Relaxed structures: CoAl2

Hydrostatic pressure was applied to CoAl2. The atoms and the lattice relaxed at each pressure.

CoAl2 (Cmmm), unstable to distortion according to a learned potential, relaxed in r2SCAN (VASP):
{"group": "Cmmm", "cell": {"a": 4.15, "b": 12.305, "c": 2.929}, "sites": [["Al", "2b", 0, 0.5, 0], ["Al", "2d", 0, 0, 0.5], ["Al", "4j", 0, 0.3202, 0.5], ["Co", "4i", 0, 0.1599, 0]]}

CoAl2 (Cmmm), unstable to distortion according to a learned potential, relaxed in PBE (SIESTA):
{"group": "Cmmm", "cell": {"a": 4.181, "b": 12.427, "c": 2.97}, "sites": [["Al", "2b", 0, 0.5, 0], ["Al", "2d", 0, 0, 0.5], ["Al", "4j", 0, 0.32, 0.5], ["Co", "4i", 0, 0.1592, 0]]}

CoAl2 (Cmmm), at 5 GPa, relaxed in LDA (VASP):
{"group": "Cmmm", "cell": {"a": 4.069, "b": 12.088, "c": 2.898}, "sites": [["Al", "2b", 0, 0.5, 0], ["Al", "2d", 0, 0, 0.5], ["Al", "4j", 0, 0.3198, 0.5], ["Co", "4i", 0, 0.1594, 0]]}

CoAl2 (Cmmm), at 5 GPa, relaxed in r2SCAN (VASP):
{"group": "Cmmm", "cell": {"a": 4.105, "b": 12.187, "c": 2.901}, "sites": [["Al", "2b", 0, 0.5, 0], ["Al", "2d", 0, 0, 0.5], ["Al", "4j", 0, 0.3206, 0.5], ["Co", "4i", 0, 0.16, 0]]}

CoAl2 (Cmmm), at 5 GPa, relaxed in PBE (SIESTA):
{"group": "Cmmm", "cell": {"a": 4.132, "b": 12.29, "c": 2.944}, "sites": [["Al", "2b", 0, 0.5, 0], ["Al", "2d", 0, 0, 0.5], ["Al", "4j", 0, 0.3205, 0.5], ["Co", "4i", 0, 0.1593, 0]]}

CoAl2 (Cmmm), at 10 GPa, relaxed in LDA (VASP):
{"group": "Cmmm", "cell": {"a": 4.03, "b": 11.979, "c": 2.875}, "sites": [["Al", "2b", 0, 0.5, 0], ["Al", "2d", 0, 0, 0.5], ["Al", "4j", 0, 0.3203, 0.5], ["Co", "4i", 0, 0.1596, 0]]}

CoAl2 (Cmmm), at 10 GPa, relaxed in r2SCAN (VASP):
{"group": "Cmmm", "cell": {"a": 4.065, "b": 12.069, "c": 2.88}, "sites": [["Al", "2b", 0, 0.5, 0], ["Al", "2d", 0, 0, 0.5], ["Al", "4j", 0, 0.3211, 0.5], ["Co", "4i", 0, 0.1602, 0]]}

CoAl2 (Cmmm), at 10 GPa, relaxed in PBE (SIESTA):
{"group": "Cmmm", "cell": {"a": 4.09, "b": 12.166, "c": 2.921}, "sites": [["Al", "2b", 0, 0.5, 0], ["Al", "2d", 0, 0, 0.5], ["Al", "4j", 0, 0.3209, 0.5], ["Co", "4i", 0, 0.1594, 0]]}

CoAl2 (Cmmm), at 15 GPa, relaxed in LDA (VASP):
{"group": "Cmmm", "cell": {"a": 3.997, "b": 11.884, "c": 2.853}, "sites": [["Al", "2b", 0, 0.5, 0], ["Al", "2d", 0, 0, 0.5], ["Al", "4j", 0, 0.3207, 0.5], ["Co", "4i", 0, 0.1597, 0]]}

CoAl2 (Cmmm), at 15 GPa, relaxed in r2SCAN (VASP):
{"group": "Cmmm", "cell": {"a": 4.031, "b": 11.975, "c": 2.857}, "sites": [["Al", "2b", 0, 0.5, 0], ["Al", "2d", 0, 0, 0.5], ["Al", "4j", 0, 0.3213, 0.5], ["Co", "4i", 0, 0.1603, 0]]}

CoAl2 (Cmmm), at 15 GPa, relaxed in PBE (SIESTA):
{"group": "Cmmm", "cell": {"a": 4.057, "b": 12.071, "c": 2.893}, "sites": [["Al", "2b", 0, 0.5, 0], ["Al", "2d", 0, 0, 0.5], ["Al", "4j", 0, 0.3212, 0.5], ["Co", "4i", 0, 0.1596, 0]]}
